Relaxed structures: Zr3Zn3N

In Zr3Zn3N, one Zn atom in 12 (6-fold site) was replaced by Li, As or Sn. All runs used one cell of 28 atoms, in which the atoms and the lattice relaxed.

Zr3Zn3N (Fd-3m), relaxed in r2SCAN+SOC:
{"group": "Fd-3m", "origin": 2, "cell": {"a": 12.08}, "sites": [["N", "16d", 0, 0, 0.5], ["Zn", "16c", 0, 0, 0], ["Zn", "32e", 0.0449, 0.0449, 0.2051], ["Zr", "48f", 0.0624, 0.375, 0.875]]}

Zr3Zn3N (Fd-3m), relaxed in HSE12s:
{"group": "Fd-3m", "origin": 2, "cell": {"a": 12.136}, "sites": [["N", "16d", 0, 0, 0.5], ["Zn", "16c", 0, 0, 0], ["Zn", "32e", 0.0439, 0.0439, 0.2061], ["Zr", "48f", 0.0599, 0.375, 0.875]]}

Li substituting for Zn (6-fold site) in Zr3Zn3N (Fd-3m), 1 in 12, relaxed in r2SCAN:
{"group": "R-3m", "cell": {"a": 8.551, "c": 20.966}, "sites": [["Li", "3a", 0, 0, 0], ["N", "3b", 0, 0, 0.5], ["N", "9e", 0, 0.5, 0], ["Zn", "6c", 0, 0, 0.2041], ["Zn", "9d", 0, 0.5, 0.5], ["Zn", "18h", 0.1063, 0.2126, 0.0972], ["Zr", "18h", 0.0837, 0.5418, 0.1039], ["Zr", "18h", 0.0874, 0.5437, 0.3545]]}

Li substituting for Zn (6-fold site) in Zr3Zn3N (Fd-3m), 1 in 12, relaxed in PBEsol:
{"group": "R-3m", "cell": {"a": 8.48, "c": 20.803}, "sites": [["Li", "3a", 0, 0, 0], ["N", "3b", 0, 0, 0.5], ["N", "9e", 0, 0.5, 0], ["Zn", "6c", 0, 0, 0.2043], ["Zn", "9d", 0, 0.5, 0.5], ["Zn", "18h", 0.1066, 0.2131, 0.0971], ["Zr", "18h", 0.0837, 0.5419, 0.1039], ["Zr", "18h", 0.0874, 0.5437, 0.3545]]}

Li substituting for Zn (6-fold site) in Zr3Zn3N (Fd-3m), 1 in 12, relaxed in r2SCAN+SOC:
{"group": "R-3m", "cell": {"a": 8.551, "c": 20.959}, "sites": [["Li", "3a", 0, 0, 0], ["N", "3b", 0, 0, 0.5], ["N", "9e", 0, 0.5, 0], ["Zn", "6c", 0, 0, 0.2041], ["Zn", "9d", 0, 0.5, 0.5], ["Zn", "18h", 0.1062, 0.2125, 0.0972], ["Zr", "18h", 0.0836, 0.5418, 0.1039], ["Zr", "18h", 0.0872, 0.5436, 0.3545]]}

Li substituting for Zn (6-fold site) in Zr3Zn3N (Fd-3m), 1 in 12, relaxed in HSE06:
{"group": "R-3m", "cell": {"a": 8.577, "c": 21.008}, "sites": [["Li", "3b", 0, 0, 0.5], ["N", "3a", 0, 0, 0], ["N", "9d", 0, 0.5, 0.5], ["Zn", "6c", 0, 0, 0.2951], ["Zn", "9e", 0, 0.5, 0], ["Zn", "18h", 0.1074, 0.2148, 0.5967], ["Zr", "18h", 0.0859, 0.5429, 0.6031], ["Zr", "18h", 0.0894, 0.5447, 0.8541]]}

Li substituting for Zn (6-fold site) in Zr3Zn3N (Fd-3m), 1 in 12, relaxed in HSE12s:
{"group": "R-3m", "cell": {"a": 8.596, "c": 21.025}, "sites": [["Li", "3b", 0, 0, 0.5], ["N", "3a", 0, 0, 0], ["N", "9d", 0, 0.5, 0.5], ["Zn", "6c", 0, 0, 0.2948], ["Zn", "9e", 0, 0.5, 0], ["Zn", "18h", 0.1075, 0.2151, 0.5966], ["Zr", "18h", 0.087, 0.5435, 0.6029], ["Zr", "18h", 0.0902, 0.5451, 0.8537]]}

As substituting for Zn (6-fold site) in Zr3Zn3N (Fd-3m), 1 in 12, relaxed in r2SCAN:
{"group": "R-3m", "cell": {"a": 8.54, "c": 21.09}, "sites": [["As", "3a", 0, 0, 0], ["N", "3b", 0, 0, 0.5], ["N", "9e", 0, 0.5, 0], ["Zn", "6c", 0, 0, 0.2066], ["Zn", "9d", 0, 0.5, 0.5], ["Zn", "18h", 0.1105, 0.2211, 0.1024], ["Zr", "18h", 0.0861, 0.543, 0.3534], ["Zr", "18h", 0.087, 0.5435, 0.1033]]}

As substituting for Zn (6-fold site) in Zr3Zn3N (Fd-3m), 1 in 12, relaxed in PBEsol:
{"group": "R-3m", "cell": {"a": 8.474, "c": 20.919}, "sites": [["As", "3a", 0, 0, 0], ["N", "3b", 0, 0, 0.5], ["N", "9e", 0, 0.5, 0], ["Zn", "6c", 0, 0, 0.2069], ["Zn", "9d", 0, 0.5, 0.5], ["Zn", "18h", 0.1107, 0.2213, 0.1021], ["Zr", "18h", 0.0857, 0.5428, 0.3536], ["Zr", "18h", 0.0871, 0.5435, 0.1032]]}

As substituting for Zn (6-fold site) in Zr3Zn3N (Fd-3m), 1 in 12, relaxed in r2SCAN+SOC:
{"group": "R-3m", "cell": {"a": 8.541, "c": 21.081}, "sites": [["As", "3a", 0, 0, 0], ["N", "3b", 0, 0, 0.5], ["N", "9e", 0, 0.5, 0], ["Zn", "6c", 0, 0, 0.2066], ["Zn", "9d", 0, 0.5, 0.5], ["Zn", "18h", 0.1105, 0.2211, 0.1023], ["Zr", "18h", 0.0861, 0.543, 0.3535], ["Zr", "18h", 0.0867, 0.5434, 0.1033]]}

As substituting for Zn (6-fold site) in Zr3Zn3N (Fd-3m), 1 in 12, relaxed in HSE06:
{"group": "R-3m", "cell": {"a": 8.555, "c": 21.154}, "sites": [["As", "3a", 0, 0, 0], ["N", "3b", 0, 0, 0.5], ["N", "9e", 0, 0.5, 0], ["Zn", "6c", 0, 0, 0.2076], ["Zn", "9d", 0, 0.5, 0.5], ["Zn", "18h", 0.1107, 0.5553, 0.7684], ["Zr", "18h", 0.0876, 0.5438, 0.3529], ["Zr", "18h", 0.0891, 0.5446, 0.1029]]}

As substituting for Zn (6-fold site) in Zr3Zn3N (Fd-3m), 1 in 12, relaxed in HSE12s:
{"group": "R-3m", "cell": {"a": 8.566, "c": 21.172}, "sites": [["As", "3a", 0, 0, 0], ["N", "3b", 0, 0, 0.5], ["N", "9e", 0, 0.5, 0], ["Zn", "6c", 0, 0, 0.2077], ["Zn", "9d", 0, 0.5, 0.5], ["Zn", "18h", 0.1108, 0.5554, 0.7682], ["Zr", "18h", 0.0882, 0.5441, 0.3527], ["Zr", "18h", 0.0895, 0.5448, 0.1028]]}

Sn substituting for Zn (6-fold site) in Zr3Zn3N (Fd-3m), 1 in 12, relaxed in r2SCAN:
{"group": "R-3m", "cell": {"a": 8.596, "c": 21.074}, "sites": [["N", "3b", 0, 0, 0.5], ["N", "9e", 0, 0.5, 0], ["Sn", "3a", 0, 0, 0], ["Zn", "6c", 0, 0, 0.2062], ["Zn", "9d", 0, 0.5, 0.5], ["Zn", "18h", 0.1097, 0.5548, 0.7699], ["Zr", "18h", 0.0863, 0.5432, 0.1037], ["Zr", "18h", 0.0877, 0.5438, 0.3534]]}

Sn substituting for Zn (6-fold site) in Zr3Zn3N (Fd-3m), 1 in 12, relaxed in PBEsol:
{"group": "R-3m", "cell": {"a": 8.527, "c": 20.902}, "sites": [["N", "3b", 0, 0, 0.5], ["N", "9e", 0, 0.5, 0], ["Sn", "3a", 0, 0, 0], ["Zn", "6c", 0, 0, 0.2064], ["Zn", "9d", 0, 0.5, 0.5], ["Zn", "18h", 0.1091, 0.5546, 0.7698], ["Zr", "18h", 0.0863, 0.5431, 0.1036], ["Zr", "18h", 0.0875, 0.5437, 0.3535]]}

Sn substituting for Zn (6-fold site) in Zr3Zn3N (Fd-3m), 1 in 12, relaxed in r2SCAN+SOC:
{"group": "R-3m", "cell": {"a": 8.594, "c": 21.07}, "sites": [["N", "3b", 0, 0, 0.5], ["N", "9e", 0, 0.5, 0], ["Sn", "3a", 0, 0, 0], ["Zn", "6c", 0, 0, 0.2062], ["Zn", "9d", 0, 0.5, 0.5], ["Zn", "18h", 0.1097, 0.5549, 0.7699], ["Zr", "18h", 0.0861, 0.5431, 0.1037], ["Zr", "18h", 0.0877, 0.5438, 0.3534]]}

Sn substituting for Zn (6-fold site) in Zr3Zn3N (Fd-3m), 1 in 12, relaxed in HSE06:
{"group": "R-3m", "cell": {"a": 8.611, "c": 21.13}, "sites": [["N", "3b", 0, 0, 0.5], ["N", "9e", 0, 0.5, 0], ["Sn", "3a", 0, 0, 0], ["Zn", "6c", 0, 0, 0.2072], ["Zn", "9d", 0, 0.5, 0.5], ["Zn", "18h", 0.1079, 0.5539, 0.7693], ["Zr", "18h", 0.0883, 0.5442, 0.1033], ["Zr", "18h", 0.0892, 0.5446, 0.3528]]}

Sn substituting for Zn (6-fold site) in Zr3Zn3N (Fd-3m), 1 in 12, relaxed in HSE12s:
{"group": "R-3m", "cell": {"a": 8.621, "c": 21.158}, "sites": [["N", "3b", 0, 0, 0.5], ["N", "9e", 0, 0.5, 0], ["Sn", "3a", 0, 0, 0], ["Zn", "6c", 0, 0, 0.2073], ["Zn", "9d", 0, 0.5, 0.5], ["Zn", "18h", 0.108, 0.554, 0.7692], ["Zr", "18h", 0.089, 0.5445, 0.1032], ["Zr", "18h", 0.0896, 0.5448, 0.3525]]}
